Relaxed structures: Co3Ni3P2As4

One point defect at a time was put into Co3Ni3P2As4: Co-on-P antisite (next to 3 Co and 2 Ni); Ni-on-As antisite (site 3 of 4). The perfect cell has 24 atoms. Its lattice was held, and the atoms relaxed.

A neutral Co-on-P antisite (next to 3 Co and 2 Ni) in Co3Ni3P2As4 (Cm), 24-atom cell, spin-polarized, relaxed in PBEsol:
24
Lattice="-0.0059 3.386 4.9754 0.0059 3.386 -4.9754 -9.175 -1.693 0.0109" pbc="T T T"
As -7.055 1.746 -3.554
Ni -3.52 1.693 -2.479
Ni -5.57 3.408 -2.486
Co -9.045 1.94 -2.443
As -2.047 3.326 -1.647
As -8.237 -0.006 -1.255
P -5.169 1.704 -1.052
P -5.064 5.073 -1.046
As -8.313 3.39 -0.761
Co -6.165 -0.02 -0.07
Co -2.737 5.072 -0.073
Ni -0.49 0.084 0.013
Co -2.696 1.696 -0.001
Ni -0.48 3.3 0.015
Co -6.15 3.408 -0.008
As -3.993 -0.009 0.853
As -3.992 3.393 0.877
As -7.063 1.641 1.4
P -1.06 1.691 1.392
Co -1.067 5.082 1.668
Co -9.055 1.445 2.528
Ni -3.424 1.691 2.453
Ni -5.648 3.371 2.479
As -2.059 3.444 3.326

A neutral Ni-on-As antisite (site 3 of 4) in Co3Ni3P2As4 (Cm), 24-atom cell, relaxed in PBEsol:
24
Lattice="-0.0059 3.386 4.9754 0.0059 3.386 -4.9754 -9.175 -1.693 0.0109" pbc="T T T"
As -7.136 1.693 -3.549
Co -0.042 3.161 -2.598
Ni -3.611 1.707 -2.39
Ni -5.771 3.4 -2.432
As -2.125 3.302 -1.533
As -8.087 -0.004 -1.179
P -5.255 1.733 -0.988
Ni -8.476 3.387 -0.975
P -5.136 5.057 -0.997
Co -6.139 -0.009 0.023
Ni -0.431 0.339 -0.005
Ni -0.44 3.044 -0.013
Co -2.716 5.089 0.008
Co -6.121 3.418 0.088
Co -2.644 1.693 0.174
P -0.644 5.077 0.811
As -4.011 0.005 0.976
As -3.987 3.396 0.966
As -7.117 1.71 1.433
P -0.933 1.695 1.671
Co -0.047 3.613 2.372
Ni -3.452 1.699 2.582
Ni -5.647 3.376 2.571
As -2.125 3.484 3.45
